Relaxed structures: ZrGeTe

The amount of Hf in ZrGeTe was varied, by putting it in place of one Zr atom in cells of 48, 24 and 12 atoms. In each cell the atoms and the lattice relaxed.

ZrGeTe (P4/nmm), relaxed in optB88-vdW (CP2K):
{"group": "P4/nmm", "origin": 2, "cell": {"a": 3.928, "c": 8.838}, "sites": [["Ge", "2a", 0.25, 0.75, 0], ["Te", "2c", 0.25, 0.25, 0.3743], ["Zr", "2c", 0.25, 0.25, 0.7551]]}

Hf substituting for Zr in ZrGeTe (P4/nmm), 6.25% Hf, relaxed in PBEsol (VASP):
{"group": "I4mm", "cell": {"a": 10.931, "c": 16.907}, "sites": [["Ge", "8c", 0.1249, 0.1249, 0.8754], ["Ge", "8c", 0.125, 0.125, 0.3749], ["Ge", "16e", 0.1249, 0.375, 0.3751], ["Hf", "2a", 0, 0, 0.999], ["Te", "2a", 0, 0, 0.1844], ["Te", "2a", 0, 0, 0.685], ["Te", "4b", 0, 0.5, 0.1847], ["Te", "8c", 0.25, 0.25, 0.6849], ["Te", "8d", 0, 0.249, 0.0648], ["Te", "8d", 0, 0.25, 0.5652], ["Zr", "2a", 0, 0, 0.4999], ["Zr", "4b", 0, 0.5, 0.4999], ["Zr", "8c", 0.2499, 0.2499, 0.4998], ["Zr", "8d", 0, 0.2499, 0.7504], ["Zr", "8d", 0, 0.2499, 0.25]]}

Hf substituting for Zr in ZrGeTe (P4/nmm), 6.25% Hf, relaxed in optB88-vdW (CP2K):
{"group": "I4mm", "cell": {"a": 11.204, "c": 17.305}, "sites": [["Ge", "8c", 0.1249, 0.1249, 0.8754], ["Ge", "8c", 0.125, 0.125, 0.3749], ["Ge", "16e", 0.1249, 0.375, 0.3751], ["Hf", "2a", 0, 0, 0.9983], ["Te", "2a", 0, 0, 0.1864], ["Te", "2a", 0, 0, 0.6869], ["Te", "4b", 0, 0.5, 0.1866], ["Te", "8c", 0.2499, 0.2499, 0.6868], ["Te", "8d", 0, 0.2488, 0.063], ["Te", "8d", 0, 0.2501, 0.5633], ["Zr", "2a", 0, 0, 0.4993], ["Zr", "4b", 0, 0.5, 0.4993], ["Zr", "8c", 0.2498, 0.2498, 0.4993], ["Zr", "8d", 0, 0.2499, 0.751], ["Zr", "8d", 0, 0.25, 0.2506]]}

Hf substituting for Zr in ZrGeTe (P4/nmm), 12.5% Hf, relaxed in PBEsol (VASP):
{"group": "I4mm", "cell": {"a": 7.689, "c": 17.083}, "sites": [["Ge", "8d", 0, 0.2497, 0.0003], ["Ge", "8d", 0, 0.2499, 0.5001], ["Hf", "2a", 0, 0, 0.1233], ["Te", "2a", 0, 0, 0.3096], ["Te", "2a", 0, 0, 0.8095], ["Te", "4b", 0, 0.5, 0.3099], ["Te", "8c", 0.249, 0.249, 0.1899], ["Zr", "2a", 0, 0, 0.6242], ["Zr", "4b", 0, 0.5, 0.124], ["Zr", "8c", 0.25, 0.25, 0.376]]}

Hf substituting for Zr in ZrGeTe (P4/nmm), 12.5% Hf, relaxed in optB88-vdW (CP2K):
{"group": "I4mm", "cell": {"a": 7.918, "c": 17.327}, "sites": [["Ge", "8d", 0, 0.2497, 0.0003], ["Ge", "8d", 0, 0.2498, 0.5001], ["Hf", "2a", 0, 0, 0.1229], ["Te", "2a", 0, 0, 0.3118], ["Te", "2a", 0, 0, 0.8115], ["Te", "4b", 0, 0.5, 0.312], ["Te", "8c", 0.2487, 0.2487, 0.1879], ["Zr", "2a", 0, 0, 0.624], ["Zr", "4b", 0, 0.5, 0.1238], ["Zr", "8c", 0.25, 0.25, 0.3763]]}

Hf substituting for Zr in ZrGeTe (P4/nmm), 25% Hf, relaxed in PBEsol (VASP):
12
Lattice="-3.8584 3.8584 0 -3.8584 -3.8584 0 3.8584 0 8.4453" pbc="T T T"
Ge -1.929 -1.931 0.007
Ge -3.861 0 0.007
Ge 0.002 0 0.007
Ge -1.929 1.931 0.007
Hf -5.788 0 2.092
Zr -1.929 0 2.104
Te -3.858 -1.929 3.209
Te -3.858 1.929 3.209
Te -1.929 0 5.231
Te 1.929 0 5.218
Zr 0 -1.929 6.344
Zr 0 1.929 6.344

Hf substituting for Zr in ZrGeTe (P4/nmm), 25% Hf, relaxed in rSCAN (GPAW):
12
Lattice="-3.8889 3.8889 0 -3.8889 -3.8889 0 3.8889 0 8.5698" pbc="T T T"
Ge -1.944 -1.946 0.007
Ge -3.891 0 0.007
Ge 0.002 0 0.007
Ge -1.944 1.946 0.007
Hf -5.833 0 2.105
Zr -1.944 0 2.118
Te -3.889 -1.944 3.234
Te -3.889 1.944 3.234
Te -1.944 0 5.332
Te 1.944 0 5.32
Zr 0 -1.944 6.455
Zr 0 1.944 6.455

Hf substituting for Zr in ZrGeTe (P4/nmm), 25% Hf, relaxed in optB88-vdW (CP2K):
12
Lattice="-3.9544 3.9544 0 -3.9544 -3.9544 0 3.9544 0 8.6449" pbc="T T T"
Ge -1.977 -1.979 0.007
Ge -3.956 0 0.007
Ge 0.002 0 0.007
Ge -1.977 1.979 0.007
Hf -5.932 0 2.127
Zr -1.977 0 2.146
Te -3.954 -1.977 3.251
Te -3.954 1.977 3.251
Te -1.977 0 5.39
Te 1.977 0 5.379
Zr 0 -1.977 6.503
Zr 0 1.977 6.503
